Relaxed structures: Al2O3

In Al2O3, one O atom in 36 (site 1 of 3) was replaced by P or As. All runs used one cell of 60 atoms, in which the atoms and the lattice relaxed.

P substituting for O (site 1 of 3) in Al2O3 (C2/m), 1 in 36, spin-polarized, relaxed in PBEsol:
60
Lattice="4.5184 -4.3901 5.5384 -4.5184 -4.3901 -5.5384 7.286 4.3901 -5.6312" pbc="T T T"
Al 3.37 0 -9.875
P 4.463 0 -7.941
Al 0.721 -2.929 -7.219
O 1.667 -1.456 -6.927
Al 3.451 -1.533 -6.425
O -0.577 -2.919 -5.98
O 5.334 -1.511 -5.853
O 5.334 1.511 -5.853
O -2.557 -4.39 -5.369
O 3.311 -2.947 -5.172
O 3.339 0 -5.16
Al -0.729 -4.39 -4.61
Al 5.166 -2.921 -4.552
Al -0.73 -1.451 -4.601
Al 5.166 2.921 -4.552
Al 5.205 0 -4.532
O 1.103 -4.39 -4.265
O 6.995 -2.897 -4.291
O 1.118 -1.453 -4.271
O 6.995 2.897 -4.291
O 7.052 0 -4.197
Al 1.999 -2.93 -3.906
Al 7.991 -1.477 -3.937
Al 2.034 0 -3.932
Al 7.991 1.477 -3.937
O -0.947 -5.894 -3.474
O -0.947 -2.886 -3.474
O 4.86 -4.39 -3.418
O 4.843 -1.466 -3.394
O 4.843 1.466 -3.394
O 2.405 -5.841 -2.192
O 2.405 -2.939 -2.192
O 8.356 -1.468 -2.181
O 2.413 0 -2.234
O 8.356 1.468 -2.181
Al -0.774 -5.801 -1.671
Al 5.233 -4.39 -1.691
Al -0.774 -2.979 -1.671
Al 5.239 -1.462 -1.681
O 0.204 -7.301 -1.387
O 6.185 -2.934 -1.388
O 0.204 -1.479 -1.387
O 6.186 0 -1.383
O 0.254 -4.39 -1.327
Al 2.083 -7.311 -1.094
Al 2.083 -1.469 -1.094
Al 2.065 -4.39 -1.018
Al 8.022 0 -1.045
Al 7.97 -2.857 -0.886
O 3.933 -4.39 -0.423
O 3.941 -1.472 -0.441
O 9.845 0 -0.417
O 1.942 -5.868 0.35
O 1.942 -2.912 0.35
O 7.829 -1.444 0.366
Al 3.789 -2.939 0.938
O 5.636 -2.937 1.267
Al 6.518 -1.46 1.633
O 3.437 -4.39 2.103
Al 3.793 -4.39 3.843

As substituting for O (site 1 of 3) in Al2O3 (C2/m), 1 in 36, spin-polarized, relaxed in PBEsol:
60
Lattice="4.5319 -4.3932 5.5469 -4.5319 -4.3932 -5.5469 7.3059 4.3932 -5.6386" pbc="T T T"
Al 3.339 0 -9.971
As 4.463 0 -7.992
Al 0.72 -2.933 -7.229
O 1.663 -1.461 -6.929
Al 3.446 -1.544 -6.417
O -0.58 -2.921 -5.989
O 5.344 -1.515 -5.86
O 5.344 1.515 -5.86
O -2.557 -4.393 -5.393
O 3.317 -2.953 -5.171
O 3.35 0 -5.159
Al -0.723 -4.393 -4.613
Al 5.172 -2.919 -4.556
Al -0.726 -1.452 -4.607
Al 5.172 2.919 -4.556
Al 5.22 0 -4.538
O 1.112 -4.393 -4.275
O 7 -2.89 -4.314
O 1.125 -1.451 -4.279
O 7 2.89 -4.314
O 7.071 0 -4.205
Al 1.998 -2.931 -3.906
Al 8.008 -1.481 -3.941
Al 2.042 0 -3.937
Al 8.008 1.481 -3.941
O -0.916 -5.904 -3.475
O -0.916 -2.882 -3.475
O 4.878 -4.393 -3.421
O 4.856 -1.466 -3.395
O 4.856 1.466 -3.395
O 2.406 -5.844 -2.192
O 2.406 -2.942 -2.192
O 8.365 -1.465 -2.181
O 2.428 0 -2.241
O 8.365 1.465 -2.181
Al -0.76 -5.809 -1.663
Al 5.252 -4.393 -1.692
Al -0.76 -2.977 -1.663
Al 5.252 -1.46 -1.682
O 0.21 -7.316 -1.38
O 6.195 -2.932 -1.382
O 0.21 -1.471 -1.38
O 6.2 0 -1.379
O 0.263 -4.393 -1.314
Al 2.098 -7.318 -1.099
Al 2.098 -1.468 -1.099
Al 2.076 -4.393 -1.011
Al 8.04 0 -1.048
Al 7.978 -2.849 -0.871
O 3.944 -4.393 -0.425
O 3.952 -1.473 -0.442
O 9.87 0 -0.42
O 1.953 -5.876 0.36
O 1.953 -2.911 0.36
O 7.849 -1.44 0.376
Al 3.806 -2.941 0.939
O 5.657 -2.943 1.268
Al 6.53 -1.462 1.64
O 3.454 -4.393 2.105
Al 3.799 -4.393 3.843
